Ca2AuCu (P4/mmm)

Ca2AuCu was derived from Ca2AuAg (P4/mmm) by replacing Ag by Cu.

Method
r2SCAN: meta-GGA DFT (our DFT code), gave the structure
HSE06: hybrid DFT (our DFT code), relaxed for itself

Computing times, on virtual CPUs of a shared AMD EPYC server
Method | k-points | One run
r2SCAN (our DFT code) | 8×8×11 | 37 s on 1 CPU
r2SCAN+SOC (our DFT code) | 8×8×11 | 91 s on 2 CPUs
HSE06 (our DFT code) | 7×7×9 | 48 s on 4 CPUs
HISS+SOC (our DFT code) | 7×7×9 | 68 s on 16 CPUs
One run is the wall time to compute the 4-atom cell from scratch, at fixed geometry with those k-points, plus any analysis of its bands, orbitals and charges, which differs between methods.

The plasma energy is the unscreened one, from the bands' slopes on the Fermi surface, which was sampled on a fine grid of its own, and not on the k-mesh. It is not the plasmon's energy, which is shifted by transitions between bands. Among metals that have been measured, Drude fits to optical data mostly come within 10% of such values for simple and noble metals. They are up to about 40% lower for transition metals and their compounds, and lower still for strongly correlated ones. The mean over directions is a root mean square. Spin-orbit coupling can matter with Au: in tests on metals with 5d elements, it lowered the plasma energy by 5% typically and 17% at most. The resistivity is only the part that phonons cause in a perfect, ordered crystal, by the Boltzmann equation with harmonic phonons and no thermal expansion. In tests, half of 74 compounds measured 1.1 to 2 times r2SCAN's value, or 1.2 to 2.1 times PBEsol's, in part from their defects. A quarter measured more, carbides often several times as much, and a few about a third less than was computed. Spin-orbit coupling is left out, and can matter with Au: in tests with Ta, W, Re, Ir and Pt, leaving it out put the resistivity 4 to 36% low. The mean over directions is the inverse of the mean conductivity, and is near a polycrystal's value. HSE06 tends to make a metal's bands too wide and its moments too large, so a GGA is often nearer to measurement.

Structure
data_Ca2AuCu
_symmetry_space_group_name_H-M 'P4/mmm'
_symmetry_Int_Tables_number 123
_cell_length_a 5.032
_cell_length_b 5.032
_cell_length_c 3.597
_cell_angle_alpha 90
_cell_angle_beta 90
_cell_angle_gamma 90
loop_
_atom_site_label
_atom_site_fract_x
_atom_site_fract_y
_atom_site_fract_z
Ca1 0 0.5 0.5
Cu1 0 0 0
Au1 0.5 0.5 0

Properties
Formation energy (eV/atom): r2SCAN gives −0.407, HSE06 gives −0.371
Volume per atom (Å³): r2SCAN gives 22.77, HSE06 gives 23.96
Resistivity from phonons at 300 K (mean over directions), in μΩ cm: r2SCAN gives 12.7
Drude plasma energy (mean over directions), in eV: r2SCAN gives 6.46

It has no band gap in r2SCAN. It has none in HSE06 or HISS+SOC either. LDA in the program Quantum ESPRESSO disagrees on the volume per atom, giving 20.89 Å³.

Stability
At 0 K, r2SCAN finds no imaginary vibration in a supercell of 64 atoms.